Monoclinic Ca4Li7Al from first principles

Ca4Li7Al was derived from CaAl2 (Fd-3m) by replacing 87.5% of the Al by Li in an ordered pattern.

Method
We optimised the atoms and lattice with plane-wave PBEsol in VASP, keeping the symmetry. For comparison we relaxed it with the machine-learned potential SevenNet-0.

Computing times, on virtual CPUs of a shared Intel Xeon server
Method | k-points | One run
PBEsol (VASP) | 6×6×4 | 4.8 min on 2 CPUs
SevenNet-0 | n/a | under 1 s on 1 CPU
One run is the wall time to compute the 12-atom cell from scratch, at fixed geometry with those k-points, plus any analysis of its bands, orbitals and charges, which differs between methods.

The density of states is a broadened average over interpolated bands, and can be 20% or more from the value at the Fermi level itself.

Properties
Formation energy (eV/atom): PBEsol gives −0.053, SevenNet-0 gives −0.065
Volume per atom (Å³): PBEsol gives 25.55, SevenNet-0 gives 26.50
Bulk modulus (GPa): SevenNet-0 gives 21
Density of states within 0.4 eV of E_F (states/eV per atom): PBEsol gives 0.72

It has no band gap in PBEsol.

Stability
At 0 K, SevenNet-0 finds no imaginary vibration in a supercell of 48 atoms.

Structure
{"space_group": "P2/m (No. 10)", "abc_angstrom": [6.067, 5.867, 8.618], "angles": [90, 91.74, 90], "sites": [["Li", "4o", 0.259, 0.2447, 0.244], ["Li", "1h", 0.5, 0.5, 0.5], ["Li", "1a", 0, 0, 0], ["Li", "1f", 0, 0.5, 0.5], ["Al", "1d", 0.5, 0, 0], ["Ca", "2m", 0.2558, 0, 0.6355], ["Ca", "2n", 0.7413, 0.5, 0.1164]]}